Relaxed structures: Y5Ru4Ni

Films of Y5Ru4Ni with (101) faces were cut to different thicknesses. Each has the bulk's composition, and bare surfaces. Indices refer to the conventional cell of the ordered crystal (P4/mmm). On the cubic axes of the simpler crystal in which Ni and Ru aren't told apart, (101) is of the type {510}. The in-plane lattice was held at the bulk's, and all atoms relaxed.

The (101) surface of Y5Ru4Ni (P4/mmm), 6.6 Å film, relaxed in r2SCAN:
20
Lattice="17.1864 0 0 0 3.3973 0 0 0 18.9305" pbc="T T F"
Ru 1.768 1.699 6.671
Ru 4.064 1.699 6.726
Y 9.528 0 6.885
Y 13.146 0 7.064
Y 16.638 0 7.832
Ru 11.144 1.699 8.292
Y 5.892 0 8.394
Ni 8.323 1.699 8.558
Y 2.662 0 8.707
Ru 14.546 1.699 8.921
Ru 0.626 1.699 10.01
Y 12.509 0 10.223
Ni 6.849 1.699 10.373
Y 9.279 0 10.537
Ru 4.028 1.699 10.638
Y 15.72 0 11.099
Y 2.025 0 11.866
Y 5.643 0 12.046
Ru 11.108 1.699 12.205
Ru 13.403 1.699 12.259

The (101) surface of Y5Ru4Ni (P4/mmm), 6.6 Å film, relaxed in PBEsol:
20
Lattice="16.9981 0 0 0 3.3602 0 0 0 18.9305" pbc="T T F"
Ru 1.754 1.68 6.75
Ru 4.057 1.68 6.775
Y 9.426 0 6.865
Y 13.022 0 7.056
Y 16.476 0 7.844
Ru 11.024 1.68 8.26
Y 5.84 0 8.401
Ni 8.253 1.68 8.557
Y 2.658 0 8.751
Ru 14.386 1.68 8.916
Ru 0.619 1.68 10.014
Y 12.347 0 10.179
Ni 6.752 1.68 10.374
Y 9.166 0 10.53
Ru 3.981 1.68 10.67
Y 15.527 0 11.086
Y 1.983 0 11.874
Y 5.58 0 12.065
Ru 10.949 1.68 12.156
Ru 13.252 1.68 12.18

The (101) surface of Y5Ru4Ni (P4/mmm), 6.6 Å film, relaxed in r2SCAN+rVV10:
20
Lattice="17.1123 0 0 0 3.3837 0 0 0 18.9305" pbc="T T F"
Ru 1.758 1.692 6.677
Ru 4.051 1.692 6.731
Y 9.479 0 6.876
Y 13.086 0 7.064
Y 16.564 0 7.831
Ru 11.089 1.692 8.298
Y 5.869 0 8.398
Ni 8.287 1.692 8.555
Y 2.654 0 8.712
Ru 14.481 1.692 8.927
Ru 0.625 1.692 10.003
Y 12.453 0 10.218
Ni 6.82 1.692 10.375
Y 9.238 0 10.532
Ru 4.017 1.692 10.633
Y 15.654 0 11.099
Y 2.02 0 11.866
Y 5.627 0 12.055
Ru 11.055 1.692 12.2
Ru 13.349 1.692 12.254

The (101) surface of Y5Ru4Ni (P4/mmm), 9.9 Å film, relaxed in r2SCAN:
30
Lattice="17.1864 0 0 0 3.3973 0 0 0 22.2243" pbc="T T F"
Y 9.507 0 6.599
Ru 1.281 1.699 6.814
Ru 5.542 1.699 7.2
Y 13.028 0 7.311
Y 16.543 0 7.754
Ni 7.953 1.699 7.893
Y 2.858 0 8.205
Ru 11.03 1.699 8.362
Ru 14.421 1.699 9.061
Y 6.047 0 9.163
Ru 0.661 1.699 9.671
Y 9.274 0 9.875
Ru 4.05 1.699 10.359
Y 12.508 0 10.629
Y 15.843 0 11.112
Ni 7.25 1.699 11.112
Y 1.992 0 11.595
Ru 10.45 1.699 11.865
Y 5.226 0 12.349
Ru 13.839 1.699 12.553
Y 8.453 0 13.061
Ru 0.079 1.699 13.163
Ru 3.47 1.699 13.863
Y 11.642 0 14.019
Ni 6.547 1.699 14.331
Y 15.143 0 14.47
Y 1.472 0 14.914
Ru 8.958 1.699 15.024
Ru 13.219 1.699 15.41
Y 4.993 0 15.625

The (101) surface of Y5Ru4Ni (P4/mmm), 9.9 Å film, relaxed in PBEsol:
30
Lattice="16.9981 0 0 0 3.3602 0 0 0 22.2243" pbc="T T F"
Y 9.41 0 6.624
Ru 1.249 1.68 6.919
Y 12.874 0 7.336
Ru 5.354 1.68 7.293
Y 16.316 0 7.778
Ni 7.853 1.68 7.903
Y 2.856 0 8.254
Ru 10.901 1.68 8.388
Ru 14.246 1.68 9.087
Y 5.997 0 9.189
Ru 0.639 1.68 9.677
Y 9.161 0 9.88
Ru 4.018 1.68 10.371
Y 12.362 0 10.636
Y 15.67 0 11.112
Ni 7.171 1.68 11.112
Y 1.979 0 11.588
Ru 10.323 1.68 11.854
Y 5.181 0 12.344
Ru 13.702 1.68 12.547
Y 8.344 0 13.035
Ru 0.095 1.68 13.137
Ru 3.44 1.68 13.836
Y 11.485 0 13.971
Ni 6.488 1.68 14.321
Y 15.023 0 14.446
Y 1.468 0 14.888
Ru 8.987 1.68 14.932
Ru 13.092 1.68 15.305
Y 4.931 0 15.601

The (101) surface of Y5Ru4Ni (P4/mmm), 9.9 Å film, relaxed in r2SCAN+rVV10:
30
Lattice="17.1123 0 0 0 3.3837 0 0 0 22.2243" pbc="T T F"
Y 9.456 0 6.601
Ru 1.279 1.692 6.83
Ru 5.441 1.692 7.24
Y 12.97 0 7.304
Y 16.467 0 7.76
Ni 7.896 1.692 7.897
Y 2.849 0 8.232
Ru 10.98 1.692 8.368
Ru 14.359 1.692 9.065
Y 6.024 0 9.177
Ru 0.661 1.692 9.681
Y 9.226 0 9.87
Ru 4.036 1.692 10.372
Y 12.452 0 10.615
Y 15.775 0 11.112
Ni 7.219 1.692 11.112
Y 1.986 0 11.609
Ru 10.402 1.692 11.853
Y 5.211 0 12.354
Ru 13.777 1.692 12.543
Y 8.414 0 13.048
Ru 0.079 1.692 13.159
Ru 3.458 1.692 13.856
Y 11.588 0 13.993
Ni 6.542 1.692 14.327
Y 15.083 0 14.464
Y 1.468 0 14.921
Ru 8.996 1.692 14.984
Ru 13.158 1.692 15.394
Y 4.982 0 15.623
